Relaxed structures: CS2

Hydrostatic pressure was applied to CS2. The atoms and the lattice relaxed at each pressure.

CS2 (P42/mnm), at 0.5 GPa, relaxed in r2SCAN+rVV10 (our DFT code):
{"group": "P4_2/mnm", "cell": {"a": 5.094, "c": 5.71}, "sites": [["C", "2a", 0, 0, 0], ["S", "4f", 0.2153, 0.2153, 0]]}

CS2 (P42/mnm), at 0.5 GPa, relaxed in rVV10 (Quantum ESPRESSO):
{"group": "P4_2/mnm", "cell": {"a": 5.043, "c": 5.707}, "sites": [["C", "2a", 0, 0, 0], ["S", "4f", 0.2193, 0.2193, 0]]}

CS2 (P42/mnm), at 0.5 GPa, relaxed in LDA (GPAW):
{"group": "P4_2/mnm", "cell": {"a": 4.909, "c": 5.409}, "sites": [["C", "2a", 0, 0, 0], ["S", "4f", 0.2232, 0.2232, 0]]}

CS2 (P42/mnm), at 1 GPa, relaxed in r2SCAN+rVV10 (our DFT code):
{"group": "P4_2/mnm", "cell": {"a": 4.997, "c": 5.657}, "sites": [["C", "2a", 0, 0, 0], ["S", "4f", 0.2193, 0.2193, 0]]}

CS2 (P42/mnm), at 1 GPa, relaxed in rVV10 (Quantum ESPRESSO):
{"group": "P4_2/mnm", "cell": {"a": 4.968, "c": 5.653}, "sites": [["C", "2a", 0, 0, 0], ["S", "4f", 0.2225, 0.2225, 0]]}

CS2 (P42/mnm), at 1 GPa, relaxed in LDA (GPAW):
{"group": "P4_2/mnm", "cell": {"a": 4.836, "c": 5.375}, "sites": [["C", "2a", 0, 0, 0], ["S", "4f", 0.2265, 0.2265, 0]]}

CS2 (P42/mnm), at 1.5 GPa, relaxed in r2SCAN+rVV10 (our DFT code):
{"group": "P4_2/mnm", "cell": {"a": 4.927, "c": 5.611}, "sites": [["C", "2a", 0, 0, 0], ["S", "4f", 0.2223, 0.2223, 0]]}

CS2 (P42/mnm), at 1.5 GPa, relaxed in LDA (GPAW):
{"group": "P4_2/mnm", "cell": {"a": 4.779, "c": 5.343}, "sites": [["C", "2a", 0, 0, 0], ["S", "4f", 0.2291, 0.2291, 0]]}
